Relaxed structures: MgTe

Films of MgTe with (100) faces were cut to different thicknesses. Each has the bulk's composition, and bare surfaces. The in-plane lattice was held at the bulk's, and all atoms relaxed.

MgTe (P42/mnm), relaxed in revTPSS (VASP):
{"group": "P4_2/mnm", "cell": {"a": 7.825, "c": 4.651}, "sites": [["Mg", "4f", 0.1698, 0.1698, 0], ["Te", "4g", 0.1906, 0.8094, 0]]}

The (100) surface of MgTe (P42/mnm), 3.9 Å film, relaxed in HSE06 (our DFT code):
4
Lattice="7.8121 0 0 0 4.6248 0 0 0 14.2424" pbc="T T F"
Te 2.527 2.312 6.398
Mg 1.215 0 7.013
Mg 5.121 2.312 7.229
Te 6.433 0 7.844

The (100) surface of MgTe (P42/mnm), 3.9 Å film, relaxed in PBEsol (our DFT code):
4
Lattice="7.7612 0 0 0 4.6281 0 0 0 14.2424" pbc="T T F"
Te 2.507 2.314 6.356
Mg 1.21 0 7.016
Mg 5.09 2.314 7.227
Te 6.388 0 7.887

The (100) surface of MgTe (P42/mnm), 3.9 Å film, relaxed in r2SCAN (our DFT code):
4
Lattice="7.7939 0 0 0 4.6402 0 0 0 14.2424" pbc="T T F"
Te 2.516 2.32 6.41
Mg 1.216 0 7.017
Mg 5.113 2.32 7.226
Te 6.413 0 7.833

The (100) surface of MgTe (P42/mnm), 7.8 Å film, relaxed in HSE06 (our DFT code):
8
Lattice="7.8121 0 0 0 4.6248 0 0 0 18.1227" pbc="T T F"
Te 6.493 0 7.201
Te 2.587 2.312 7.201
Mg 1.314 0 8.026
Mg 5.22 2.312 8.026
Mg 6.498 0 10.096
Mg 2.592 2.312 10.096
Te 1.319 0 10.922
Te 5.226 2.312 10.922

The (100) surface of MgTe (P42/mnm), 7.8 Å film, relaxed in PBEsol (our DFT code):
8
Lattice="7.7612 0 0 0 4.6281 0 0 0 18.1227" pbc="T T F"
Te 6.445 0 7.188
Te 2.565 2.314 7.188
Mg 1.309 0 8.046
Mg 5.19 2.314 8.047
Mg 6.452 0 10.076
Mg 2.571 2.314 10.076
Te 1.316 0 10.935
Te 5.197 2.314 10.935

The (100) surface of MgTe (P42/mnm), 7.8 Å film, relaxed in r2SCAN (our DFT code):
8
Lattice="7.7939 0 0 0 4.6402 0 0 0 18.1227" pbc="T T F"
Te 6.473 0 7.2
Te 2.576 2.32 7.2
Mg 1.314 0 8.023
Mg 5.21 2.32 8.023
Mg 6.48 0 10.1
Mg 2.583 2.32 10.1
Te 1.321 0 10.922
Te 5.218 2.32 10.922

The (100) surface of MgTe (P42/mnm), 11.6 Å film, relaxed in HSE06 (our DFT code):
12
Lattice="7.8121 0 0 0 4.6248 0 0 0 22.003" pbc="T T F"
Te 2.51 2.312 6.985
Te 6.469 0 7.448
Mg 1.443 0 7.947
Mg 5.007 2.312 7.97
Mg 6.494 0 10.221
Te 1.35 0 10.936
Te 5.256 2.312 11.067
Mg 2.588 2.312 11.782
Mg 1.101 0 14.033
Mg 5.349 2.312 14.056
Te 2.563 2.312 14.555
Te 6.416 0 15.018

The (100) surface of MgTe (P42/mnm), 11.6 Å film, relaxed in PBEsol (our DFT code):
12
Lattice="7.7612 0 0 0 4.6281 0 0 0 22.003" pbc="T T F"
Te 2.482 2.314 6.987
Te 6.425 0 7.438
Mg 1.442 0 7.981
Mg 4.968 2.314 8.007
Mg 6.452 0 10.203
Te 1.351 0 10.939
Te 5.232 2.314 11.064
Mg 2.572 2.314 11.8
Mg 1.087 0 13.996
Mg 5.323 2.314 14.022
Te 2.544 2.314 14.565
Te 6.363 0 15.016

The (100) surface of MgTe (P42/mnm), 11.6 Å film, relaxed in r2SCAN (our DFT code):
12
Lattice="7.7939 0 0 0 4.6402 0 0 0 22.003" pbc="T T F"
Te 2.499 2.32 6.993
Te 6.452 0 7.443
Mg 1.44 0 7.951
Mg 4.999 2.32 7.97
Mg 6.477 0 10.217
Te 1.351 0 10.94
Te 5.248 2.32 11.063
Mg 2.58 2.32 11.786
Mg 1.102 0 14.033
Mg 5.337 2.32 14.052
Te 2.555 2.32 14.56
Te 6.396 0 15.01

The (100) surface of MgTe (P42/mnm), 15.5 Å film, relaxed in HSE06 (our DFT code):
16
Lattice="7.8121 0 0 0 4.6248 0 0 0 25.8833" pbc="T T F"
Te 2.37 2.312 6.946
Te 6.387 0 7.538
Mg 4.894 2.312 7.819
Mg 1.405 0 8.049
Mg 6.387 0 10.315
Te 1.262 0 10.933
Te 5.095 2.312 11.179
Mg 2.375 2.312 11.884
Mg 5.437 2.312 13.999
Te 2.717 2.312 14.704
Te 6.55 0 14.951
Mg 1.425 0 15.569
Mg 6.408 0 17.834
Mg 2.919 2.312 18.064
Te 1.425 0 18.345
Te 5.442 2.312 18.938

The (100) surface of MgTe (P42/mnm), 15.5 Å film, relaxed in PBEsol (our DFT code):
16
Lattice="7.7612 0 0 0 4.6281 0 0 0 25.8833" pbc="T T F"
Te 2.332 2.314 7.047
Te 6.346 0 7.547
Mg 4.854 2.314 7.941
Mg 1.389 0 8.163
Mg 6.297 0 10.309
Te 1.187 0 11.038
Te 4.983 2.314 11.136
Mg 2.3 2.314 11.956
Mg 5.461 2.314 13.928
Te 2.778 2.314 14.747
Te 6.574 0 14.846
Mg 1.464 0 15.574
Mg 6.372 0 17.72
Mg 2.907 2.314 17.942
Te 1.416 0 18.337
Te 5.429 2.314 18.836

The (100) surface of MgTe (P42/mnm), 15.5 Å film, relaxed in r2SCAN (our DFT code):
16
Lattice="7.7939 0 0 0 4.6402 0 0 0 25.8833" pbc="T T F"
Te 2.362 2.32 6.978
Te 6.365 0 7.535
Mg 4.883 2.32 7.861
Mg 1.391 0 8.06
Mg 6.372 0 10.311
Te 1.257 0 10.954
Te 5.08 2.32 11.167
Mg 2.363 2.32 11.893
Mg 5.431 2.32 13.991
Te 2.714 2.32 14.716
Te 6.537 0 14.929
Mg 1.422 0 15.572
Mg 6.403 0 17.823
Mg 2.911 2.32 18.023
Te 1.429 0 18.349
Te 5.432 2.32 18.906

The (100) surface of MgTe (P42/mnm), 15.5 Å film, relaxed in revTPSS (VASP):
16
Lattice="7.8247 0 0 0 4.6512 0 0 0 25.8833" pbc="T T F"
Te 2.372 2.326 7
Te 6.402 0 7.524
Mg 4.904 2.326 7.889
Mg 1.406 0 8.101
Mg 6.369 0 10.302
Te 1.22 0 10.999
Te 5.05 2.326 11.141
Mg 2.341 2.326 11.924
Mg 5.484 2.326 13.959
Te 2.774 2.326 14.742
Te 6.605 0 14.884
Mg 1.456 0 15.581
Mg 6.418 0 17.782
Mg 2.921 2.326 17.994
Te 1.423 0 18.359
Te 5.453 2.326 18.883
